Relaxed structures: Ge2TeS2

In Ge2TeS2, one Ge atom in 12 (4-fold site) was replaced by In, Sn or Pb. All runs used one cell of 30 atoms, in which the atoms and the lattice relaxed.

Ge2TeS2 (Cc), relaxed in r2SCAN+D3(BJ):
{"group": "Cc", "cell": {"a": 9.555, "b": 14.267, "c": 6.711, "beta": 134.13}, "sites": [["Ge", "4a", 0.0065, 0.0603, 0.5089], ["Ge", "4a", 0.276, 0.269, 0.6952], ["S", "4a", 0.0499, 0.2038, 0.7031], ["S", "4a", 0.1873, 0.4253, 0.6638], ["Te", "4a", 0.1756, 0.0837, 0.3284]]}

Ge2TeS2 (Cc), relaxed in HISS+SOC:
{"group": "Cc", "cell": {"a": 9.341, "b": 14.871, "c": 6.82, "beta": 131.14}, "sites": [["Ge", "4a", 0.2199, 0.2361, 0.1389], ["Ge", "4a", 0.4996, 0.4339, 0.5022], ["S", "4a", 0.3067, 0.0884, 0.2789], ["S", "4a", 0.4279, 0.2977, 0.5697], ["Te", "4a", 0.3506, 0.4262, 0.0192]]}

In substituting for Ge (4-fold site) in Ge2TeS2 (Cc), 1 in 12, relaxed in r2SCAN:
30
Lattice="-0.1369 -7.3032 -5.2179 -0.2657 7.27 -5.171 13.9755 -0.1506 -5.3955" pbc="T T T"
Ge 11.235 -1.042 -13.256
Te 9.596 0.941 -13.052
Ge 13.018 -3.318 -12.443
S 13.007 -1.034 -11.951
Te 11.962 6.054 -10.56
Ge 8.994 0.71 -10.493
Te 7.567 -1.443 -10.378
S 12.977 -4.099 -10.135
S 7.954 2.702 -10
Ge 5.836 -4.114 -9.716
Ge 10.446 3.226 -9.708
S 10.694 0.983 -9.11
S 1.602 1.505 -9.008
Ge 6.73 -1.173 -7.897
Te 5.184 0.864 -7.878
S 5.735 -3.207 -7.485
S 10.648 4.141 -7.475
Ge 3.515 3.907 -7.164
S 1.034 4.429 -7.164
Ge 8.182 -3.645 -7.052
S 3.757 6.15 -6.488
S 8.318 -1.405 -6.389
Ge 4.4 0.714 -5.358
In -0.075 -6.33 -5.267
Te 2.776 -1.561 -5.162
S 3.605 2.88 -4.964
Ge 1.219 -3.676 -4.141
S 6.112 0.949 -3.948
Ge 2.28 -0.838 -2.659
Te 0.896 1.293 -2.706

In substituting for Ge (4-fold site) in Ge2TeS2 (Cc), 1 in 12, relaxed in PBEsol:
30
Lattice="-0.1614 -7.031 -5.0322 -0.1627 6.9862 -4.9729 13.8188 -0.0288 -5.2962" pbc="T T T"
Ge 11.168 -0.894 -12.889
Te 9.588 1.172 -12.742
Ge 12.708 -3.291 -12.013
S 12.965 -1.007 -11.596
Te 11.977 5.63 -10.329
Ge 8.998 0.649 -10.217
Te 7.534 -1.522 -10.138
S 12.702 -3.998 -9.73
S 7.85 2.577 -9.619
Ge 5.715 -3.819 -9.369
Ge 10.272 3.219 -9.414
S 10.743 1.002 -8.886
S 1.681 1.334 -8.563
Ge 6.749 -0.924 -7.689
Te 5.328 1.239 -7.661
S 5.614 -2.879 -7.166
S 10.403 4.109 -7.193
Ge 8.006 -3.474 -6.857
Ge 3.514 3.751 -6.933
S 1.11 4.347 -6.908
S 3.941 5.977 -6.334
S 8.397 -1.262 -6.234
Ge 4.461 0.698 -5.204
Te 2.799 -1.48 -5.123
In -0.064 -6.274 -5.019
S 3.533 2.8 -4.711
Ge 1.175 -3.572 -4.074
S 6.171 1.001 -3.769
Ge 2.308 -0.667 -2.646
Te 0.822 1.455 -2.617

Sn substituting for Ge (4-fold site) in Ge2TeS2 (Cc), 1 in 12, relaxed in r2SCAN:
30
Lattice="-0.2331 -7.4347 -5.1262 -0.1688 7.4451 -5.143 13.9067 0.0673 -5.3327" pbc="T T T"
Ge 11.135 -0.99 -12.982
Te 9.685 1.132 -12.95
Ge 12.65 -3.453 -12.188
S 12.813 -1.191 -11.577
Sn 13.666 -6.514 -10.374
Ge 8.977 0.992 -10.419
Te 12.14 6.112 -10.354
Te 7.501 -1.108 -10.322
S 7.99 3.035 -10.023
S 12.658 -4.261 -9.942
Ge 5.755 -3.905 -9.665
Ge 10.406 3.528 -9.619
S 10.645 1.29 -9.003
S 1.404 1.422 -8.717
Ge 6.746 -0.934 -7.809
Te 5.281 1.172 -7.754
S 5.76 -2.982 -7.436
S 10.404 4.407 -7.393
S 1.119 4.557 -7.358
Ge 8.191 -3.472 -7.106
Ge 3.544 4.017 -7.094
S 8.396 -1.252 -6.381
S 3.797 6.245 -6.392
Ge 4.5 1.016 -5.251
Te 3.009 -1.077 -5.179
S 3.549 3.084 -4.87
Ge 1.222 -3.868 -4.408
S 6.148 1.306 -3.814
Ge 2.298 -0.872 -2.659
Te 0.815 1.221 -2.567

Sn substituting for Ge (4-fold site) in Ge2TeS2 (Cc), 1 in 12, relaxed in PBEsol:
30
Lattice="-0.2056 -7.1452 -5.054 -0.147 7.1553 -5.0707 13.6197 0.0606 -5.3132" pbc="T T T"
Ge 10.953 -0.914 -12.871
Te 9.514 1.243 -12.872
Ge 12.365 -3.4 -12.026
S 12.683 -1.133 -11.509
Ge 8.846 0.869 -10.349
Te 11.894 5.607 -10.279
Te 7.355 -1.256 -10.25
S 7.803 2.886 -9.865
S 12.358 -4.157 -9.772
Ge 5.585 -3.686 -9.508
Ge 10.156 3.418 -9.448
S 10.578 1.195 -8.985
S 1.59 1.399 -8.668
Ge 6.652 -0.812 -7.743
Te 5.202 1.337 -7.7
S 5.593 -2.82 -7.269
S 10.117 4.239 -7.233
S 1.035 4.448 -7.197
Ge 7.99 -3.383 -7.037
Ge 3.404 3.803 -6.985
S 8.372 -1.172 -6.385
S 3.862 6.021 -6.381
Te 2.916 -1.206 -5.174
Ge 4.421 0.913 -5.215
Sn -0.15 -6.439 -4.955
S 3.395 2.944 -4.745
Ge 1.144 -3.634 -4.337
S 6.113 1.239 -3.81
Ge 2.283 -0.741 -2.656
Te 0.802 1.388 -2.542

Sn substituting for Ge (4-fold site) in Ge2TeS2 (Cc), 1 in 12, relaxed in HISS+SOC:
30
Lattice="-0.2395 -7.4725 -5.1482 -0.1673 7.4817 -5.1636 13.8882 0.0745 -5.3474" pbc="T T T"
Ge 11.118 -0.995 -13.02
Te 9.667 1.1 -12.946
Ge 12.637 -3.455 -12.252
S 12.771 -1.226 -11.618
Sn 13.652 -6.496 -10.413
Ge 8.951 1.018 -10.442
Te 7.491 -1.067 -10.319
Te 12.144 6.25 -10.347
S 7.981 3.042 -10.083
S 12.658 -4.276 -10.022
Ge 5.732 -3.915 -9.712
Ge 10.386 3.553 -9.683
S 10.592 1.342 -9.032
S 1.369 1.471 -8.759
Ge 6.729 -0.963 -7.834
Te 5.274 1.126 -7.741
S 5.75 -2.988 -7.498
S 10.421 4.45 -7.467
S 1.129 4.583 -7.415
Ge 8.156 -3.507 -7.132
Ge 3.531 4.012 -7.126
S 8.353 -1.312 -6.412
S 3.779 6.214 -6.422
Ge 4.499 1.036 -5.261
Te 3.024 -1.043 -5.15
S 3.556 3.08 -4.917
Ge 1.219 -3.874 -4.43
S 6.127 1.36 -3.839
Ge 2.304 -0.906 -2.658
Te 0.842 1.175 -2.538
